Relaxed structures: MgCd2ZnS4

The Mg and Cd atoms of MgCd2ZnS4 were arranged in different patterns on the sites that they share. All patterns used one cell of 16 atoms with 6 of these sites, and the atoms and the lattice relaxed.

MgCd2ZnS4 (P3m1), P3m1 order with 40% unlike pairs, relaxed in PBEsol (GPAW):
{"group": "P3m1", "cell": {"a": 3.994, "c": 13.142}, "sites": [["Cd", "1c", "2/3", "1/3", 0.5027], ["Cd", "1c", "2/3", "1/3", 0.9929], ["Mg", "1a", 0, 0, 0.251], ["S", "1a", 0, 0, 0.0652], ["S", "1b", "1/3", "2/3", 0.5741], ["S", "1c", "2/3", "1/3", 0.3119], ["S", "1c", "2/3", "1/3", 0.8016], ["Zn", "1b", "1/3", "2/3", 0.7506]]}

MgCd2ZnS4 (P3m1), P3m1 order with 30% unlike pairs, relaxed in PBEsol (GPAW):
{"group": "P3m1", "cell": {"a": 3.997, "c": 26.257}, "sites": [["Cd", "1a", 0, 0, 0.879], ["Cd", "1b", "1/3", "2/3", 0.2476], ["Cd", "1b", "1/3", "2/3", 0.5026], ["Cd", "1b", "1/3", "2/3", 0.7476], ["Mg", "1a", 0, 0, 0.3735], ["Mg", "1b", "1/3", "2/3", 0.0046], ["S", "1a", 0, 0, 0.4665], ["S", "1a", 0, 0, 0.9745], ["S", "1b", "1/3", "2/3", 0.0979], ["S", "1b", "1/3", "2/3", 0.3431], ["S", "1b", "1/3", "2/3", 0.5983], ["S", "1b", "1/3", "2/3", 0.843], ["S", "1c", "2/3", "1/3", 0.212], ["S", "1c", "2/3", "1/3", 0.7122], ["Zn", "1c", "2/3", "1/3", 0.1237], ["Zn", "1c", "2/3", "1/3", 0.6238]]}

MgCd2ZnS4 (P3m1), P3m1 order with 20% unlike pairs, relaxed in PBEsol (GPAW):
{"group": "P3m1", "cell": {"a": 4.0, "c": 26.222}, "sites": [["Cd", "1b", "1/3", "2/3", 0.3719], ["Cd", "1b", "1/3", "2/3", 0.8799], ["Cd", "1c", "2/3", "1/3", 0.5032], ["Cd", "1c", "2/3", "1/3", 0.7484], ["Mg", "1c", "2/3", "1/3", 0.0056], ["Mg", "1c", "2/3", "1/3", 0.243], ["S", "1a", 0, 0, 0.2136], ["S", "1a", 0, 0, 0.7132], ["S", "1b", "1/3", "2/3", 0.4675], ["S", "1b", "1/3", "2/3", 0.9756], ["S", "1c", "2/3", "1/3", 0.099], ["S", "1c", "2/3", "1/3", 0.3361], ["S", "1c", "2/3", "1/3", 0.5992], ["S", "1c", "2/3", "1/3", 0.844], ["Zn", "1a", 0, 0, 0.1252], ["Zn", "1a", 0, 0, 0.6246]]}

MgCd2ZnS4 (P3m1), P3m1 order with 10% unlike pairs, relaxed in PBEsol (GPAW):
{"group": "P3m1", "cell": {"a": 3.997, "c": 26.256}, "sites": [["Cd", "1a", 0, 0, 0.8749], ["Cd", "1b", "1/3", "2/3", 0.0062], ["Cd", "1b", "1/3", "2/3", 0.2515], ["Cd", "1b", "1/3", "2/3", 0.7437], ["Mg", "1a", 0, 0, 0.3775], ["Mg", "1b", "1/3", "2/3", 0.501], ["S", "1a", 0, 0, 0.4704], ["S", "1a", 0, 0, 0.9704], ["S", "1b", "1/3", "2/3", 0.1021], ["S", "1b", "1/3", "2/3", 0.3471], ["S", "1b", "1/3", "2/3", 0.5943], ["S", "1b", "1/3", "2/3", 0.8391], ["S", "1c", "2/3", "1/3", 0.2159], ["S", "1c", "2/3", "1/3", 0.7084], ["Zn", "1c", "2/3", "1/3", 0.1275], ["Zn", "1c", "2/3", "1/3", 0.6201]]}
